Crystal record: Ni3Cu7 (Cm)

The starting structure is that of Cu (P6_3/mmc), with 3/10 of the Cu replaced by Ni in one ordered arrangement.

The geometry is from PBEsol (420 eV cutoff) under symmetry constraints. Single-point runs followed with the hybrid HSE06. Values from the machine-learned potential PET-OMat-S follow a separate relaxation.

Computing times, on virtual CPUs of a shared AMD EPYC server
Method | k-points | One run
PBEsol | 12×5×12 | 4.4 min on 1 CPU
r2SCAN | 12×5×12 | 2.4 min on 2 CPUs
HSE06 | 11×5×11 | 3.6 min on 16 CPUs
PET-OMat-S | n/a | under 1 s on 1 CPU
One run is the wall time to compute the 10-atom cell from scratch, at fixed geometry with those k-points, plus any analysis of its bands, orbitals and charges, which differs between methods.

The properties listed below are for a state with no moment on Ni. HSE06 tends to make a metal's bands too wide and its moments too large, so a GGA is often nearer to measurement. The density of states is a broadened average over interpolated bands, and can be 20% or more from the value at the Fermi level itself.

The crystal is monoclinic (Cm). Its primitive cell in extended XYZ format, in Å:
10
Lattice="0 2.4791 0 -1.4906 0 5.772 7.6694 -1.2396 0.0463" pbc="T T T"
Ni 1.164 1.24 0.454
Ni -0.797 0 4.16
Ni 1.467 0 5.127
Cu 1.014 1.24 3.002
Cu 7.012 1.24 1.681
Cu 5.174 0 2.836
Cu 5.049 0 5.322
Cu 3.302 1.24 3.984
Cu 4.675 1.24 0.692
Cu 2.835 0 1.833

Method | Formation energy (eV/atom) | Volume per atom (Å³) | Bulk modulus (GPa) | Density of states at E_F (states/eV per atom)
PBEsol | 0.018 | 10.99 | n/a | 0.62
HSE06 | n/a | n/a | n/a | 0.35
PET-OMat-S | 0.018 | 11.43 | 162 | n/a

It has no band gap in PBEsol, and the states at the Fermi level are mainly Ni d. It has none in HSE06 either.

At 0 K, PET-OMat-S finds no imaginary vibration in a supercell of 80 atoms.